PbNb6O16 (Amm2)

PbNb6O16 was modelled from SrNb6O16 (Amm2) by replacing Sr by Pb.

Method
Structure relaxed by HSE06 in our DFT code. Relaxed separately: r2SCAN (our DFT code) and the machine-learned potential MACE-MPA-0.

Computing times, on virtual CPUs of a shared AMD EPYC server
Method | k-points | One run
HSE06 (our DFT code) | 5×2×2 | 1.7 min on 2 CPUs
r2SCAN (our DFT code) | 5×2×2 | 77 s on 1 CPU
r2SCAN+rVV10 (our DFT code) | 5×2×2 | 51 s on 1 CPU
mTASK (VASP) | 5×2×2 | not given
r2SCANh (our DFT code) | 4×2×2 | 2.5 min on 2 CPUs
MACE-MPA-0 | n/a | under 1 s on 1 CPU
One run is the wall time to compute the 23-atom cell from scratch, at fixed geometry with those k-points, plus any analysis of its bands, orbitals and charges, which differs between methods. Semilocal runs correct the energies, forces and stresses of r2SCANh (our DFT code) for a coarse k-mesh, and a single run's time leaves them out.

A machine-learned potential finds that this structure, once disturbed, distorts and gains at least 9 meV per atom. Spin-orbit coupling is left out of the properties listed below, though the crystal holds Pb.

Structure
Orthorhombic, Amm2 (No. 38), with a = 3.837 Å, b = 10.378 Å, c = 14.869 Å
O 2a (0, 0, 0.8229), 2a (0, 0, 0.6025), 2b (1/2, 0, 0.4580), 2b (1/2, 0, 0.1181), 4d (0, 0.1745, 0.1423), 4d (0, 0.1841, 0.4113), 4e (1/2, 0.3772, 0.2100), 4e (1/2, 0.3716, 0.4122), 4e (1/2, 0.1500, 0.2857), 4e (1/2, 0.3075, 0.0534)
Pb 2a (0, 0, 0.0023)
Nb 2b (1/2, 0, 0.8067), 2b (1/2, 0, 0.5934), 4e (1/2, 0.1825, 0.1664), 4e (1/2, 0.1874, 0.4192)

Properties
Band gap (eV): HSE06 gives 3.05, r2SCAN gives 2.10
Formation energy (eV/atom): HSE06 gives −2.608, r2SCAN gives −2.762, MACE-MPA-0 gives −2.605
Volume per atom (Å³): HSE06 gives 12.87, r2SCAN gives 13.00, MACE-MPA-0 gives 13.70
Harmonic-mean electron mass (m_e): r2SCAN gives 0.616
Highest TO phonon at Γ (cm⁻¹): MACE-MPA-0 gives 842

In HSE06 the gap is indirect.

Stability
At 0 K, PBEsol in our DFT code finds it unstable, with imaginary vibration at the zone centre (down to 179i cm⁻¹).